Relaxed structures: Zn2SSe

Biaxial strain was applied to Zn2SSe in the (0001) plane. Positive strain is tensile. The atoms and the rest of the lattice relaxed, so that the only stress is the imposed one.

Zn2SSe (P3m1), relaxed in LAK (VASP):
{"group": "P3m1", "cell": {"a": 3.962, "c": 6.505}, "sites": [["S", "1b", "1/3", "2/3", 0.3758], ["Se", "1c", "2/3", "1/3", 0.8734], ["Zn", "1b", "1/3", "2/3", 0.011], ["Zn", "1c", "2/3", "1/3", 0.4899]]}

Zn2SSe (P3m1), +0.75% biaxial strain in the (0001) plane, relaxed in r2SCAN (VASP):
{"group": "P3m1", "cell": {"a": 3.932, "c": 6.384}, "sites": [["S", "1b", "1/3", "2/3", 0.3767], ["Se", "1c", "2/3", "1/3", 0.8738], ["Zn", "1b", "1/3", "2/3", 0.0108], ["Zn", "1c", "2/3", "1/3", 0.4886]]}

Zn2SSe (P3m1), +0.75% biaxial strain in the (0001) plane, relaxed in PBEsol (GPAW):
{"group": "P3m1", "cell": {"a": 3.906, "c": 6.343}, "sites": [["S", "1b", "1/3", "2/3", 0.3772], ["Se", "1c", "2/3", "1/3", 0.8737], ["Zn", "1b", "1/3", "2/3", 0.0111], ["Zn", "1c", "2/3", "1/3", 0.488]]}

Zn2SSe (P3m1), +1.5% biaxial strain in the (0001) plane, relaxed in r2SCAN (VASP):
{"group": "P3m1", "cell": {"a": 3.961, "c": 6.356}, "sites": [["S", "1b", "1/3", "2/3", 0.3777], ["Se", "1c", "2/3", "1/3", 0.8751], ["Zn", "1b", "1/3", "2/3", 0.0095], ["Zn", "1c", "2/3", "1/3", 0.4877]]}

Zn2SSe (P3m1), +1.5% biaxial strain in the (0001) plane, relaxed in PBEsol (GPAW):
{"group": "P3m1", "cell": {"a": 3.935, "c": 6.314}, "sites": [["S", "1b", "1/3", "2/3", 0.3782], ["Se", "1c", "2/3", "1/3", 0.8748], ["Zn", "1b", "1/3", "2/3", 0.01], ["Zn", "1c", "2/3", "1/3", 0.487]]}

Zn2SSe (P3m1), +2.25% biaxial strain in the (0001) plane, relaxed in r2SCAN (VASP):
{"group": "P3m1", "cell": {"a": 3.99, "c": 6.331}, "sites": [["S", "1b", "1/3", "2/3", 0.3785], ["Se", "1c", "2/3", "1/3", 0.876], ["Zn", "1b", "1/3", "2/3", 0.0086], ["Zn", "1c", "2/3", "1/3", 0.4869]]}

Zn2SSe (P3m1), +2.25% biaxial strain in the (0001) plane, relaxed in PBEsol (GPAW):
{"group": "P3m1", "cell": {"a": 3.964, "c": 6.286}, "sites": [["S", "1b", "1/3", "2/3", 0.3791], ["Se", "1c", "2/3", "1/3", 0.8759], ["Zn", "1b", "1/3", "2/3", 0.0089], ["Zn", "1c", "2/3", "1/3", 0.4861]]}

Zn2SSe (P3m1), +2.25% biaxial strain in the (0001) plane, relaxed in LDA (VASP):
{"group": "P3m1", "cell": {"a": 3.925, "c": 6.231}, "sites": [["S", "1b", "1/3", "2/3", 0.379], ["Se", "1c", "2/3", "1/3", 0.8758], ["Zn", "1b", "1/3", "2/3", 0.009], ["Zn", "1c", "2/3", "1/3", 0.4862]]}

Zn2SSe (P3m1), +2.25% biaxial strain in the (0001) plane, relaxed in LAK (VASP):
{"group": "P3m1", "cell": {"a": 4.051, "c": 6.413}, "sites": [["S", "1b", "1/3", "2/3", 0.3779], ["Se", "1c", "2/3", "1/3", 0.8761], ["Zn", "1b", "1/3", "2/3", 0.0083], ["Zn", "1c", "2/3", "1/3", 0.4878]]}

Zn2SSe (P3m1), +2.25% biaxial strain in the (0001) plane, other dimensions held, relaxed in r2SCAN (VASP):
{"group": "P3m1", "cell": {"a": 3.99, "c": 6.408}, "sites": [["S", "1b", "1/3", "2/3", 0.3771], ["Se", "1c", "2/3", "1/3", 0.875], ["Zn", "1b", "1/3", "2/3", 0.0097], ["Zn", "1c", "2/3", "1/3", 0.4882]]}

Zn2SSe (P3m1), +2.25% biaxial strain in the (0001) plane, other dimensions held, relaxed in PBEsol (GPAW):
{"group": "P3m1", "cell": {"a": 3.964, "c": 6.372}, "sites": [["S", "1b", "1/3", "2/3", 0.3776], ["Se", "1c", "2/3", "1/3", 0.8749], ["Zn", "1b", "1/3", "2/3", 0.01], ["Zn", "1c", "2/3", "1/3", 0.4876]]}

Zn2SSe (P3m1), +2.25% biaxial strain in the (0001) plane, other dimensions held, relaxed in LDA (VASP):
{"group": "P3m1", "cell": {"a": 3.925, "c": 6.318}, "sites": [["S", "1b", "1/3", "2/3", 0.3775], ["Se", "1c", "2/3", "1/3", 0.8747], ["Zn", "1b", "1/3", "2/3", 0.0101], ["Zn", "1c", "2/3", "1/3", 0.4877]]}
